Computed properties of Sn3ZnO4 (Pm)

Sn3ZnO4 was derived from Mg3ZnO4 (Pm; itself made from MgO by substitution) by replacing Mg by Sn.

How was it computed?
We optimised the atoms and lattice with plane-wave r2SCAN in VASP, keeping the symmetry. We then ran the hybrid DD-r2SCANH (VASP) on the result. For comparison we relaxed it with PBEsol (Quantum ESPRESSO).

Computing times, on virtual CPUs of a shared Intel Xeon server
Method | k-points | One run
r2SCAN (VASP) | 5×8×5 | not given
r2SCAN (GPAW) | 5×8×5 | 9.1 min on 8 CPUs
PBEsol (Quantum ESPRESSO) | 5×8×5 | not given
mBJ (VASP) | 5×8×5 | not given
DD-r2SCANH (VASP) | 3×5×3 | not given
One run is the wall time to compute the 8-atom cell from scratch, at fixed geometry with those k-points, plus any analysis of its bands, orbitals and charges, which differs between methods. One run of DD-r2SCANH (VASP) leaves out the run for its permittivity.

An atom moved by 1.1 Å as the cell relaxed, so its bonds may not be those that it was built with. The cell's proportions changed by 42% as it relaxed. Relaxed with r2SCAN (GPAW) in place of r2SCAN (VASP), this cell has proportions that differ by 3%, so its geometry is uncertain. The DD-r2SCANH k-mesh misses a band edge, which was reached by a step of 0.35 eV along the r2SCAN bands. DD-r2SCANH is a dielectric-dependent global hybrid on r2SCAN, whose share of exact exchange is 1/ε∞. By the cell's electronic permittivity in PBEsol, 1/ε∞ is 16.9%.

Where are the atoms?
The crystal is monoclinic (Pm). Its primitive cell in extended XYZ format, in Å:
8
Lattice="5.641 0 -0.188 0 3.3201 0 -0.1388 0 8.3616" pbc="T T T"
O 3.356 1.66 6.914
O 5.25 1.66 0.706
O 3.774 0 2.178
O 0.655 0 6.793
Sn 3.047 1.66 1.042
Sn 0.202 0 2.159
Sn 2.48 0 5.783
Zn 5.396 1.66 7.048

What does the calculation predict?
Property | Method and value
Band gap (eV) | r2SCAN gives 1.32, DD-r2SCANH gives 2.21, PBEsol gives 0.80
Formation energy (eV/atom) | r2SCAN gives −1.290, PBEsol gives −1.218
Volume per atom (Å³) | r2SCAN gives 19.56, PBEsol gives 18.74
Harmonic-mean electron mass (m_e) | r2SCAN gives 0.497, PBEsol gives 0.496

In r2SCAN the gap is indirect; the valence edge is mainly O p and Sn s; the conduction edge is mainly Sn p. mBEEF in the program VASP has no result, as its relaxation didn't settle in 14 steps. The hybrid HSE06 in the program VASP has no result, as it relaxes the crystal to another structure.

What is known of its stability?
At 0 K, r2SCAN finds it unstable against strain.